Relaxed structures: TiO

In TiO, a fraction x of the Ti atoms was replaced by Zr. Every composition used one cell of 12 atoms with 6 of these sites, and the atoms and the lattice relaxed.

TiO (P-62m), relaxed in AM05 (VASP):
{"group": "P-62m", "cell": {"a": 4.966, "c": 2.839}, "sites": [["O", "3f", 0, 0.3948, 0], ["Ti", "1a", 0, 0, 0], ["Ti", "2d", "1/3", "2/3", 0.5]]}

TiO (P-62m), relaxed in r2SCAN-L (VASP):
{"group": "P-62m", "cell": {"a": 4.995, "c": 2.872}, "sites": [["O", "3f", 0, 0.3943, 0], ["Ti", "1a", 0, 0, 0], ["Ti", "2d", "1/3", "2/3", 0.5]]}

ZrTi5O6 (P-62m), relaxed in PBEsol (our DFT code):
{"group": "P-62m", "cell": {"a": 5.008, "c": 5.75}, "sites": [["O", "3f", 0, 0.4148, 0], ["O", "3g", 0, 0.3953, 0.5], ["Ti", "1b", 0, 0, 0.5], ["Ti", "4h", "1/3", "2/3", 0.2532], ["Zr", "1a", 0, 0, 0]]}

ZrTi5O6 (P-62m), relaxed in AM05 (VASP):
{"group": "P-62m", "cell": {"a": 5.012, "c": 5.763}, "sites": [["O", "3f", 0, 0.4142, 0], ["O", "3g", 0, 0.3954, 0.5], ["Ti", "1b", 0, 0, 0.5], ["Ti", "4h", "1/3", "2/3", 0.2533], ["Zr", "1a", 0, 0, 0]]}

ZrTi5O6 (P-62m), relaxed in HSE06 (our DFT code):
{"group": "P-62m", "cell": {"a": 4.991, "c": 5.819}, "sites": [["O", "3f", 0, 0.4146, 0], ["O", "3g", 0, 0.395, 0.5], ["Ti", "1b", 0, 0, 0.5], ["Ti", "4h", "1/3", "2/3", 0.2531], ["Zr", "1a", 0, 0, 0]]}

ZrTiO2 (P321), relaxed in r2SCAN (our DFT code):
{"group": "P321", "cell": {"a": 5.147, "c": 6.094}, "sites": [["O", "3e", 0, 0.4087, 0], ["O", "3f", 0, 0.3904, 0.5], ["Ti", "1b", 0, 0, 0.5], ["Ti", "2d", "1/3", "2/3", 0.748], ["Zr", "1a", 0, 0, 0], ["Zr", "2d", "1/3", "2/3", 0.2536]]}

ZrTiO2 (P321), relaxed in PBEsol (our DFT code):
{"group": "P321", "cell": {"a": 5.123, "c": 6.028}, "sites": [["O", "3e", 0, 0.4092, 0], ["O", "3f", 0, 0.3908, 0.5], ["Ti", "1b", 0, 0, 0.5], ["Ti", "2d", "1/3", "2/3", 0.748], ["Zr", "1a", 0, 0, 0], ["Zr", "2d", "1/3", "2/3", 0.2535]]}

ZrTiO2 (P321), relaxed in AM05 (VASP):
{"group": "P321", "cell": {"a": 5.124, "c": 6.032}, "sites": [["O", "3e", 0, 0.4091, 0], ["O", "3f", 0, 0.3915, 0.5], ["Ti", "1b", 0, 0, 0.5], ["Ti", "2d", "1/3", "2/3", 0.7479], ["Zr", "1a", 0, 0, 0], ["Zr", "2d", "1/3", "2/3", 0.2536]]}

ZrTiO2 (P321), relaxed in r2SCAN-L (VASP):
{"group": "P321", "cell": {"a": 5.161, "c": 6.103}, "sites": [["O", "3e", 0, 0.4086, 0], ["O", "3f", 0, 0.3905, 0.5], ["Ti", "1b", 0, 0, 0.5], ["Ti", "2d", "1/3", "2/3", 0.748], ["Zr", "1a", 0, 0, 0], ["Zr", "2d", "1/3", "2/3", 0.2536]]}

ZrTiO2 (P321), relaxed in HSE06 (our DFT code):
{"group": "P321", "cell": {"a": 5.119, "c": 6.07}, "sites": [["O", "3e", 0, 0.4087, 0], ["O", "3f", 0, 0.3902, 0.5], ["Ti", "1b", 0, 0, 0.5], ["Ti", "2d", "1/3", "2/3", 0.748], ["Zr", "1a", 0, 0, 0], ["Zr", "2d", "1/3", "2/3", 0.2534]]}

Zr5TiO6 (P-6), relaxed in r2SCAN (our DFT code):
{"group": "P-6", "cell": {"a": 5.237, "c": 6.279}, "sites": [["O", "6l", 0.4093, 0.004, 0.2439], ["Ti", "1e", "2/3", "1/3", 0], ["Zr", "1c", "1/3", "2/3", 0], ["Zr", "1d", "1/3", "2/3", 0.5], ["Zr", "1f", "2/3", "1/3", 0.5], ["Zr", "2g", 0, 0, 0.2489]]}

Zr5TiO6 (P-6), relaxed in PBEsol (our DFT code):
{"group": "P-6", "cell": {"a": 5.206, "c": 6.216}, "sites": [["O", "6l", 0.4104, 0.0047, 0.2436], ["Ti", "1e", "2/3", "1/3", 0], ["Zr", "1c", "1/3", "2/3", 0], ["Zr", "1d", "1/3", "2/3", 0.5], ["Zr", "1f", "2/3", "1/3", 0.5], ["Zr", "2g", 0, 0, 0.2486]]}

Zr5TiO6 (P-6), relaxed in AM05 (VASP):
{"group": "P-6", "cell": {"a": 5.204, "c": 6.223}, "sites": [["O", "6l", 0.4104, 0.0043, 0.2439], ["Ti", "1e", "2/3", "1/3", 0], ["Zr", "1c", "1/3", "2/3", 0], ["Zr", "1d", "1/3", "2/3", 0.5], ["Zr", "1f", "2/3", "1/3", 0.5], ["Zr", "2g", 0, 0, 0.2488]]}

Zr5TiO6 (P-6), relaxed in HSE06 (our DFT code):
{"group": "P-6", "cell": {"a": 5.212, "c": 6.252}, "sites": [["O", "6l", 0.409, 0.0035, 0.2443], ["Ti", "1e", "2/3", "1/3", 0], ["Zr", "1c", "1/3", "2/3", 0], ["Zr", "1d", "1/3", "2/3", 0.5], ["Zr", "1f", "2/3", "1/3", 0.5], ["Zr", "2g", 0, 0, 0.2492]]}

ZrO (P-62m), relaxed in AM05 (VASP):
{"group": "P-62m", "cell": {"a": 5.249, "c": 3.164}, "sites": [["O", "3f", 0, 0.4069, 0], ["Zr", "1a", 0, 0, 0], ["Zr", "2d", "1/3", "2/3", 0.5]]}

ZrO (P-62m), relaxed in r2SCAN-L (VASP):
{"group": "P-62m", "cell": {"a": 5.299, "c": 3.195}, "sites": [["O", "3f", 0, 0.5945, 0], ["Zr", "1a", 0, 0, 0], ["Zr", "2d", "1/3", "2/3", 0.5]]}
